Computed properties of Nb6MoRh (Cmmm)

This crystal was modelled from V6MoRh (Cmmm) by replacing V by Nb.

How was it computed?
The geometry is from r2SCAN (500 eV cutoff) under symmetry constraints. Values from the hybrid HSE06 and PBEsol follow a separate relaxation.

Computing times, on virtual CPUs of a shared AMD EPYC server
Method | k-points | One run
r2SCAN | 7×7×8 | 67 s on 1 CPU
PBEsol | 7×7×8 | 36 s on 1 CPU
r2SCAN+SOC | 7×7×8 | 1.7 min on 2 CPUs
HSE06 | 6×6×7 | 45 s on 6 CPUs
HISS | 6×6×7 | 44 s on 6 CPUs
One run is the wall time to compute the 8-atom cell from scratch, at fixed geometry with those k-points, plus any analysis of its bands, orbitals and charges, which differs between methods.

The resistivity is only the part that phonons cause in a perfect, ordered crystal, by the Boltzmann equation with harmonic phonons and no thermal expansion. In tests, half of 74 compounds measured 1.1 to 2 times r2SCAN's value, or 1.2 to 2.1 times PBEsol's, in part from their defects. A quarter measured more, carbides often several times as much, and a few about a third less than was computed. The mean over directions is the inverse of the mean conductivity, and is near a polycrystal's value. HSE06 tends to make a metal's bands too wide and its moments too large, so a GGA is often nearer to measurement.

Where are the atoms?
The crystal is orthorhombic (Cmmm). Its primitive cell in POSCAR format:
Nb6MoRh
1.0
3.241 -4.627 0
3.241 4.627 0
0 0 4.5392
Nb Mo Rh
6 1 1
Direct
0 0.5 0
0.5 0 0
0.2446 0.2446 0.5
0.7554 0.7554 0.5
0.7489 0.2511 0.5
0.2511 0.7489 0.5
0 0 0
0.5 0.5 0

What does the calculation predict?
Property | Method and value
Formation energy (eV/atom) | r2SCAN gives −0.191, HSE06 gives −0.226, PBEsol gives −0.177
Volume per atom (Å³) | r2SCAN gives 17.02, HSE06 gives 16.80, PBEsol gives 16.61
Resistivity from phonons at 300 K (mean over directions), in μΩ cm | r2SCAN gives 11.8, PBEsol gives 11.4
Bulk modulus (GPa) | HSE06 gives 211, PBEsol gives 211

It has no band gap in r2SCAN, and the states at the Fermi level are mainly Nb d. It has none in HSE06 or HISS either. The machine-learned potential PET-MAD-S 1.6 disagrees on the bulk modulus, giving 152 GPa.

What is known of its stability?
At 0 K, r2SCAN finds no imaginary vibration in a supercell of 96 atoms.